Trigonal In4B3P7 from first principles

In4B3P7 was built from In4Ga3Sb7 (R3m; itself made from InSb by substitution) by replacing Sb by P, then replacing Ga by B.

The geometry is from PBE (VASP, 520 eV cutoff) under symmetry constraints. Values from the machine-learned potential PET-MAD-S 1.6 follow a separate relaxation.

Computing times, on virtual CPUs of a shared server
Method | k-points | One run
PBE (VASP) | 9×9×9 | 2.2 min on 12 CPUs
PET-MAD-S 1.6 | n/a | under 1 s on 1 CPU
One run is the wall time to compute the 14-atom cell from scratch, at fixed geometry with those k-points, plus any analysis of its bands, orbitals and charges, which differs between methods.

The density of states is a broadened average over interpolated bands, and can be 20% or more from the value at the Fermi level itself. The formation energy's elemental references include orthorhombic P.

Property | PBE | PET-MAD-S 1.6
Formation energy (eV/atom) | 0.136 | 0.024
Volume per atom (Å³) | 19.73 | 19.31
Bulk modulus (GPa) | n/a | 85
Density of states within 0.4 eV of E_F (states/eV per atom) | 0.07 | n/a

It has no band gap in PBE.

At 0 K, PET-MAD-S 1.6 finds no imaginary vibration in a supercell of 56 atoms. In PBE it is unstable against its elements.

The crystal is trigonal, R3m (No. 160, hexagonal axes), with a = 3.776 Å, c = 67.105 Å. Its sites are B 3a (0, 0, 0.9943), 3a (0, 0, 0.2894), 3a (0, 0, 0.1417); In 3a (0, 0, 0.5766), 3a (0, 0, 0.8553), 3a (0, 0, 0.4289), 3a (0, 0, 0.7077); P 3a (0, 0, 0.9652), 3a (0, 0, 0.2604), 3a (0, 0, 0.5393), 3a (0, 0, 0.8173), 3a (0, 0, 0.1127), 3a (0, 0, 0.3916), 3a (0, 0, 0.6697).